Y2Pt2Bi (P4/mbm)

The starting structure is a calculated one from the Alexandria database (agm003027451).

r2SCAN: meta-GGA DFT (our DFT code), gave the structure
PBEsol: plane-wave DFT (our DFT code), relaxed for itself
PET-OMAD-S: machine-learned potential, relaxed for itself

Computing times, on virtual CPUs of a shared AMD EPYC server
Method | k-points | One run
r2SCAN (our DFT code) | 4×4×9 | 66 s on 1 CPU
r2SCAN (VASP) | 4×4×9 | not given
PBEsol (our DFT code) | 4×4×9 | 43 s on 1 CPU
r2SCAN+SOC (our DFT code) | 4×4×9 | 80 s on 2 CPUs
HSE06 (our DFT code) | 4×4×9 | 74 s on 6 CPUs
HSE03+SOC (our DFT code) | 4×4×9 | 5.5 min on 16 CPUs
PET-OMAD-S | n/a | under 1 s on 1 CPU
One run is the wall time to compute the 10-atom cell from scratch, at fixed geometry with those k-points, plus any analysis of its bands, orbitals and charges, which differs between methods.

The density of states is a broadened average over interpolated bands, and can be 20% or more from the value at the Fermi level itself.

Tetragonal, P4/mbm (No. 127), with a = 7.954 Å, c = 3.597 Å
Y 4g (0.332, 0.168, 0)
Pt 4h (0.125, 0.375, 1/2)
Bi 2b (0, 0, 1/2)

Formation energy (eV/atom): r2SCAN gives −1.178, PBEsol gives −1.080, PET-OMAD-S gives −1.102
Volume per atom (Å³): r2SCAN gives 22.76, PBEsol gives 22.12, PET-OMAD-S gives 22.03
Bulk modulus (GPa): PBEsol gives 103, PET-OMAD-S gives 102
Density of states at E_F (states/eV per atom): r2SCAN gives 0.39, PBEsol gives 0.42
Shear modulus (GPa): PBEsol gives 37, PET-OMAD-S gives 39
Debye temperature from elasticity (K): PBEsol gives 212, PET-OMAD-S gives 216
Highest phonon at Γ (cm⁻¹): PBEsol gives 181, PET-OMAD-S gives 183

It has no band gap in r2SCAN. It has none in HSE06 or HSE03+SOC either. With 6×6×13 k-points in place of 4×4×9, r2SCAN gives a density of states at E_F of 0.43 states/eV per atom.

At 0 K, PBEsol finds no imaginary vibration at the zone centre.